Relaxed structures: Sc2GaAl2N5

In Sc2GaAl2N5, one Al atom in 8 (site 2 of 2) was replaced by Ge, Cd or Hg. All runs used one cell of 40 atoms, in which the atoms and the lattice relaxed.

Sc2GaAl2N5 (R3m), relaxed in r2SCAN (our DFT code):
{"group": "R3m", "cell": {"a": 3.029, "c": 36.749}, "sites": [["Al", "3a", 0, 0, 0.6008], ["Al", "3a", 0, 0, 0.8003], ["Ga", "3a", 0, 0, 0.9987], ["N", "3a", 0, 0, 0.1027], ["N", "3a", 0, 0, 0.2983], ["N", "3a", 0, 0, 0.4976], ["N", "3a", 0, 0, 0.6976], ["N", "3a", 0, 0, 0.9033], ["Sc", "3a", 0, 0, 0.2006], ["Sc", "3a", 0, 0, 0.4]]}

Sc2GaAl2N5 (R3m), relaxed in PBEsol (our DFT code):
{"group": "R3m", "cell": {"a": 3.025, "c": 36.615}, "sites": [["Al", "3a", 0, 0, 0.1997], ["Al", "3a", 0, 0, 0.3994], ["Ga", "3a", 0, 0, 0.0011], ["N", "3a", 0, 0, 0.0969], ["N", "3a", 0, 0, 0.3021], ["N", "3a", 0, 0, 0.5023], ["N", "3a", 0, 0, 0.7017], ["N", "3a", 0, 0, 0.8974], ["Sc", "3a", 0, 0, 0.5999], ["Sc", "3a", 0, 0, 0.7995]]}

Sc2GaAl2N5 (R3m), relaxed in vdW-DF3-opt2 (Quantum ESPRESSO):
{"group": "R3m", "cell": {"a": 3.039, "c": 36.789}, "sites": [["Al", "3a", 0, 0, 0.6005], ["Al", "3a", 0, 0, 0.8003], ["Ga", "3a", 0, 0, 0.999], ["N", "3a", 0, 0, 0.1027], ["N", "3a", 0, 0, 0.2981], ["N", "3a", 0, 0, 0.4977], ["N", "3a", 0, 0, 0.698], ["N", "3a", 0, 0, 0.903], ["Sc", "3a", 0, 0, 0.2005], ["Sc", "3a", 0, 0, 0.4002]]}

Sc2GaAl2N5 (R3m), relaxed in r2SCAN+rVV10 (our DFT code):
{"group": "R3m", "cell": {"a": 3.024, "c": 36.687}, "sites": [["Al", "3a", 0, 0, 0.6008], ["Al", "3a", 0, 0, 0.8003], ["Ga", "3a", 0, 0, 0.9987], ["N", "3a", 0, 0, 0.1027], ["N", "3a", 0, 0, 0.2983], ["N", "3a", 0, 0, 0.4976], ["N", "3a", 0, 0, 0.6976], ["N", "3a", 0, 0, 0.9033], ["Sc", "3a", 0, 0, 0.2006], ["Sc", "3a", 0, 0, 0.4]]}

Sc2GaAl2N5 (R3m), relaxed in r2SCANh (our DFT code):
{"group": "R3m", "cell": {"a": 3.022, "c": 36.675}, "sites": [["Al", "3a", 0, 0, 0.1997], ["Al", "3a", 0, 0, 0.3992], ["Ga", "3a", 0, 0, 0.0013], ["N", "3a", 0, 0, 0.0967], ["N", "3a", 0, 0, 0.3025], ["N", "3a", 0, 0, 0.5024], ["N", "3a", 0, 0, 0.7016], ["N", "3a", 0, 0, 0.8973], ["Sc", "3a", 0, 0, 0.6], ["Sc", "3a", 0, 0, 0.7994]]}

Sc2GaAl2N5 (R3m), relaxed in HSE06 (our DFT code):
{"group": "R3m", "cell": {"a": 3.023, "c": 36.653}, "sites": [["Al", "3a", 0, 0, 0.1997], ["Al", "3a", 0, 0, 0.3992], ["Ga", "3a", 0, 0, 0.0013], ["N", "3a", 0, 0, 0.0968], ["N", "3a", 0, 0, 0.3023], ["N", "3a", 0, 0, 0.5023], ["N", "3a", 0, 0, 0.7016], ["N", "3a", 0, 0, 0.8973], ["Sc", "3a", 0, 0, 0.6], ["Sc", "3a", 0, 0, 0.7994]]}

Ge substituting for Al (site 2 of 2) in Sc2GaAl2N5 (R3m), 1 in 8, relaxed in r2SCAN (our DFT code):
{"group": "R3m", "cell": {"a": 6.048, "c": 36.919}, "sites": [["Al", "3a", 0, 0, 0.8991], ["Al", "9b", 0.0001, 0.5001, 0.6997], ["Al", "9b", 0.1668, 0.3335, 0.2326], ["Ga", "3a", 0, 0, 0.5016], ["Ga", "9b", 0.0001, 0.5001, 0.5014], ["Ge", "3a", 0, 0, 0.6996], ["N", "3a", 0, 0, 0.0025], ["N", "3a", 0, 0, 0.2016], ["N", "3a", 0, 0, 0.3971], ["N", "3a", 0, 0, 0.5963], ["N", "3a", 0, 0, 0.8027], ["N", "9b", 0.0001, 0.5, 0.2017], ["N", "9b", 0.0008, 0.5004, 0.8026], ["N", "9b", 0.0009, 0.5005, 0.3966], ["N", "9b", 0.1671, 0.3341, 0.9297], ["N", "9b", 0.1671, 0.3343, 0.3364], ["Sc", "3a", 0, 0, 0.1005], ["Sc", "3a", 0, 0, 0.2989], ["Sc", "9b", 0.0018, 0.5009, 0.1005], ["Sc", "9b", 0.1675, 0.3351, 0.6322]]}

Ge substituting for Al (site 2 of 2) in Sc2GaAl2N5 (R3m), 1 in 8, relaxed in PBEsol (our DFT code):
{"group": "R3m", "cell": {"a": 6.04, "c": 36.786}, "sites": [["Al", "3a", 0, 0, 0.8992], ["Al", "9b", 0.0001, 0.5001, 0.6997], ["Al", "9b", 0.1668, 0.3335, 0.2327], ["Ga", "3a", 0, 0, 0.5014], ["Ga", "9b", 0.0001, 0.5001, 0.5012], ["Ge", "3a", 0, 0, 0.6997], ["N", "3a", 0, 0, 0.0024], ["N", "3a", 0, 0, 0.2016], ["N", "3a", 0, 0, 0.3973], ["N", "3a", 0, 0, 0.5966], ["N", "3a", 0, 0, 0.8024], ["N", "9b", 0.0001, 0.5001, 0.2017], ["N", "9b", 0.0007, 0.5004, 0.3968], ["N", "9b", 0.0009, 0.5004, 0.8023], ["N", "9b", 0.167, 0.3341, 0.3362], ["N", "9b", 0.1671, 0.3342, 0.93], ["Sc", "3a", 0, 0, 0.1003], ["Sc", "3a", 0, 0, 0.2991], ["Sc", "9b", 0.0018, 0.5009, 0.1005], ["Sc", "9b", 0.1676, 0.3351, 0.6323]]}

Ge substituting for Al (site 2 of 2) in Sc2GaAl2N5 (R3m), 1 in 8, relaxed in vdW-DF3-opt2 (Quantum ESPRESSO):
{"group": "R3m", "cell": {"a": 6.07, "c": 36.969}, "sites": [["Al", "3a", 0, 0, 0.6007], ["Al", "9b", 0.0002, 0.5001, 0.6005], ["Al", "9b", 0.1667, 0.3335, 0.1337], ["Ga", "3a", 0, 0, 0.9986], ["Ga", "9b", 0.1668, 0.3335, 0.3321], ["Ge", "3a", 0, 0, 0.8004], ["N", "3a", 0, 0, 0.1028], ["N", "3a", 0, 0, 0.2982], ["N", "3a", 0, 0, 0.4976], ["N", "3a", 0, 0, 0.6978], ["N", "3a", 0, 0, 0.9034], ["N", "9b", 0.0001, 0.5, 0.1032], ["N", "9b", 0.0007, 0.5004, 0.9033], ["N", "9b", 0.1667, 0.3334, 0.8305], ["N", "9b", 0.1667, 0.3334, 0.6315], ["N", "9b", 0.167, 0.3341, 0.0312], ["Sc", "3a", 0, 0, 0.201], ["Sc", "3a", 0, 0, 0.3996], ["Sc", "9b", 0.0018, 0.5009, 0.201], ["Sc", "9b", 0.1676, 0.3351, 0.733]]}

Ge substituting for Al (site 2 of 2) in Sc2GaAl2N5 (R3m), 1 in 8, relaxed in r2SCAN+rVV10 (our DFT code):
{"group": "R3m", "cell": {"a": 6.038, "c": 36.854}, "sites": [["Al", "3a", 0, 0, 0.899], ["Al", "9b", 0.0001, 0.5001, 0.6997], ["Al", "9b", 0.1668, 0.3335, 0.2326], ["Ga", "3a", 0, 0, 0.5016], ["Ga", "9b", 0.0001, 0.5001, 0.5014], ["Ge", "3a", 0, 0, 0.6997], ["N", "3a", 0, 0, 0.0025], ["N", "3a", 0, 0, 0.2016], ["N", "3a", 0, 0, 0.3971], ["N", "3a", 0, 0, 0.5963], ["N", "3a", 0, 0, 0.8027], ["N", "9b", 0.0001, 0.5, 0.2016], ["N", "9b", 0.0008, 0.5004, 0.8026], ["N", "9b", 0.0009, 0.5005, 0.3966], ["N", "9b", 0.1671, 0.3341, 0.9297], ["N", "9b", 0.1671, 0.3343, 0.3364], ["Sc", "3a", 0, 0, 0.1005], ["Sc", "3a", 0, 0, 0.299], ["Sc", "9b", 0.0018, 0.5009, 0.1005], ["Sc", "9b", 0.1675, 0.3351, 0.6322]]}

Ge substituting for Al (site 2 of 2) in Sc2GaAl2N5 (R3m), 1 in 8, relaxed in HSE06 (our DFT code):
{"group": "R3m", "cell": {"a": 6.035, "c": 36.812}, "sites": [["Al", "3a", 0, 0, 0.8991], ["Al", "9b", 0.0001, 0.5001, 0.6997], ["Al", "9b", 0.1667, 0.3334, 0.2326], ["Ga", "3a", 0, 0, 0.5016], ["Ga", "9b", 0.0001, 0.5001, 0.5015], ["Ge", "3a", 0, 0, 0.6996], ["N", "3a", 0, 0, 0.0025], ["N", "3a", 0, 0, 0.2015], ["N", "3a", 0, 0, 0.3972], ["N", "3a", 0, 0, 0.5963], ["N", "3a", 0, 0, 0.8026], ["N", "9b", 0, 0.5, 0.2016], ["N", "9b", 0.0011, 0.5005, 0.8024], ["N", "9b", 0.0017, 0.5008, 0.3967], ["N", "9b", 0.1673, 0.3345, 0.9299], ["N", "9b", 0.1675, 0.3349, 0.3363], ["Sc", "3a", 0, 0, 0.1003], ["Sc", "3a", 0, 0, 0.2991], ["Sc", "9b", 0.0017, 0.5008, 0.1005], ["Sc", "9b", 0.1675, 0.335, 0.6322]]}

Cd substituting for Al (site 2 of 2) in Sc2GaAl2N5 (R3m), 1 in 8, spin-polarized, relaxed in r2SCAN (our DFT code):
{"group": "R3m", "cell": {"a": 6.114, "c": 36.968}, "sites": [["Al", "3a", 0, 0, 0.1006], ["Al", "9b", 0.0015, 0.5008, 0.1012], ["Al", "9b", 0.1667, 0.3334, 0.6337], ["Cd", "3a", 0, 0, 0.3003], ["Ga", "3a", 0, 0, 0.4989], ["Ga", "9b", 0.1675, 0.3349, 0.8318], ["N", "3a", 0, 0, 0.1978], ["N", "3a", 0, 0, 0.4033], ["N", "3a", 0, 0, 0.6026], ["N", "3a", 0, 0, 0.7983], ["N", "3a", 0, 0, 0.9977], ["N", "9b", 0.0001, 0.5001, 0.7983], ["N", "9b", 0.0036, 0.5018, 0.1968], ["N", "9b", 0.0221, 0.511, 0.6006], ["N", "9b", 0.1683, 0.3367, 0.7374], ["N", "9b", 0.1778, 0.3555, 0.333], ["Sc", "3a", 0, 0, 0.7032], ["Sc", "3a", 0, 0, 0.8971], ["Sc", "9b", 0.0002, 0.5001, 0.7006], ["Sc", "9b", 0.1667, 0.3334, 0.2334]]}

Cd substituting for Al (site 2 of 2) in Sc2GaAl2N5 (R3m), 1 in 8, spin-polarized, relaxed in PBEsol (our DFT code):
{"group": "R3m", "cell": {"a": 6.102, "c": 36.842}, "sites": [["Al", "3a", 0, 0, 0.8995], ["Al", "9b", 0.0001, 0.5, 0.6997], ["Al", "9b", 0.1675, 0.335, 0.2324], ["Cd", "3a", 0, 0, 0.6997], ["Ga", "3a", 0, 0, 0.501], ["Ga", "9b", 0.0019, 0.5009, 0.5014], ["N", "3a", 0, 0, 0.0022], ["N", "3a", 0, 0, 0.2017], ["N", "3a", 0, 0, 0.3975], ["N", "3a", 0, 0, 0.597], ["N", "3a", 0, 0, 0.8019], ["N", "9b", 0.0035, 0.5018, 0.5962], ["N", "9b", 0.0222, 0.5111, 0.0001], ["N", "9b", 0.1668, 0.3336, 0.535], ["N", "9b", 0.1687, 0.3374, 0.1363], ["N", "9b", 0.1779, 0.3558, 0.7329], ["Sc", "3a", 0, 0, 0.103], ["Sc", "3a", 0, 0, 0.2967], ["Sc", "9b", 0.0001, 0.5001, 0.2996], ["Sc", "9b", 0.1668, 0.3336, 0.433]]}

Cd substituting for Al (site 2 of 2) in Sc2GaAl2N5 (R3m), 1 in 8, spin-polarized, relaxed in r2SCAN+rVV10 (our DFT code):
{"group": "R3m", "cell": {"a": 6.104, "c": 36.9}, "sites": [["Al", "3a", 0, 0, 0.1007], ["Al", "9b", 0.0015, 0.5008, 0.1012], ["Al", "9b", 0.1667, 0.3334, 0.6336], ["Cd", "3a", 0, 0, 0.3003], ["Ga", "3a", 0, 0, 0.4988], ["Ga", "9b", 0.1675, 0.3349, 0.8318], ["N", "3a", 0, 0, 0.1978], ["N", "3a", 0, 0, 0.4033], ["N", "3a", 0, 0, 0.6026], ["N", "3a", 0, 0, 0.7983], ["N", "3a", 0, 0, 0.9977], ["N", "9b", 0.0002, 0.5001, 0.7984], ["N", "9b", 0.0037, 0.5018, 0.1968], ["N", "9b", 0.0221, 0.511, 0.6006], ["N", "9b", 0.1684, 0.3367, 0.7374], ["N", "9b", 0.1777, 0.3555, 0.333], ["Sc", "3a", 0, 0, 0.7032], ["Sc", "3a", 0, 0, 0.8971], ["Sc", "9b", 0.0002, 0.5001, 0.7006], ["Sc", "9b", 0.1667, 0.3333, 0.2334]]}

Hg substituting for Al (site 2 of 2) in Sc2GaAl2N5 (R3m), 1 in 8, spin-polarized, relaxed in r2SCAN (our DFT code):
{"group": "R3m", "cell": {"a": 6.127, "c": 36.984}, "sites": [["Al", "3a", 0, 0, 0.6006], ["Al", "9b", 0.002, 0.501, 0.6013], ["Al", "9b", 0.1667, 0.3334, 0.1336], ["Ga", "3a", 0, 0, 0.999], ["Ga", "9b", 0.1677, 0.3353, 0.3317], ["Hg", "3a", 0, 0, 0.8003], ["N", "3a", 0, 0, 0.1025], ["N", "3a", 0, 0, 0.2983], ["N", "3a", 0, 0, 0.4978], ["N", "3a", 0, 0, 0.6979], ["N", "3a", 0, 0, 0.9032], ["N", "9b", 0.0002, 0.5001, 0.2984], ["N", "9b", 0.0044, 0.5022, 0.6967], ["N", "9b", 0.0265, 0.5133, 0.1005], ["N", "9b", 0.1687, 0.3374, 0.2374], ["N", "9b", 0.18, 0.3601, 0.8331], ["Sc", "3a", 0, 0, 0.204], ["Sc", "3a", 0, 0, 0.3963], ["Sc", "9b", 0.0004, 0.5002, 0.2006], ["Sc", "9b", 0.1667, 0.3334, 0.7334]]}

Hg substituting for Al (site 2 of 2) in Sc2GaAl2N5 (R3m), 1 in 8, spin-polarized, relaxed in PBEsol (our DFT code) (doubtful):
{"group": "R3m", "cell": {"a": 6.114, "c": 36.857}, "sites": [["Al", "3a", 0, 0, 0.8996], ["Al", "9b", 0.0002, 0.5001, 0.6997], ["Al", "9b", 0.1678, 0.3356, 0.2322], ["Ga", "3a", 0, 0, 0.5009], ["Ga", "9b", 0.0024, 0.5012, 0.5015], ["Hg", "3a", 0, 0, 0.6997], ["N", "3a", 0, 0, 0.002], ["N", "3a", 0, 0, 0.2017], ["N", "3a", 0, 0, 0.3976], ["N", "3a", 0, 0, 0.5971], ["N", "3a", 0, 0, 0.8018], ["N", "9b", 0.0042, 0.5021, 0.5962], ["N", "9b", 0.0268, 0.5134, 0.0001], ["N", "9b", 0.1669, 0.3337, 0.535], ["N", "9b", 0.1691, 0.3381, 0.1363], ["N", "9b", 0.1803, 0.3605, 0.733], ["Sc", "3a", 0, 0, 0.104], ["Sc", "3a", 0, 0, 0.2959], ["Sc", "9b", 0.1667, 0.3334, 0.633], ["Sc", "9b", 0.1668, 0.3335, 0.433]]}

Hg substituting for Al (site 2 of 2) in Sc2GaAl2N5 (R3m), 1 in 8, spin-polarized, relaxed in r2SCAN+rVV10 (our DFT code):
{"group": "R3m", "cell": {"a": 6.117, "c": 36.913}, "sites": [["Al", "3a", 0, 0, 0.6006], ["Al", "9b", 0.002, 0.501, 0.6013], ["Al", "9b", 0.1667, 0.3334, 0.1336], ["Ga", "3a", 0, 0, 0.999], ["Ga", "9b", 0.1677, 0.3353, 0.3317], ["Hg", "3a", 0, 0, 0.8003], ["N", "3a", 0, 0, 0.1025], ["N", "3a", 0, 0, 0.2983], ["N", "3a", 0, 0, 0.4978], ["N", "3a", 0, 0, 0.6979], ["N", "3a", 0, 0, 0.9032], ["N", "9b", 0.0002, 0.5001, 0.2984], ["N", "9b", 0.0044, 0.5022, 0.6967], ["N", "9b", 0.0265, 0.5132, 0.1005], ["N", "9b", 0.1687, 0.3375, 0.2374], ["N", "9b", 0.1801, 0.3601, 0.8331], ["Sc", "3a", 0, 0, 0.204], ["Sc", "3a", 0, 0, 0.3963], ["Sc", "9b", 0.0003, 0.5002, 0.2006], ["Sc", "9b", 0.1667, 0.3334, 0.7334]]}
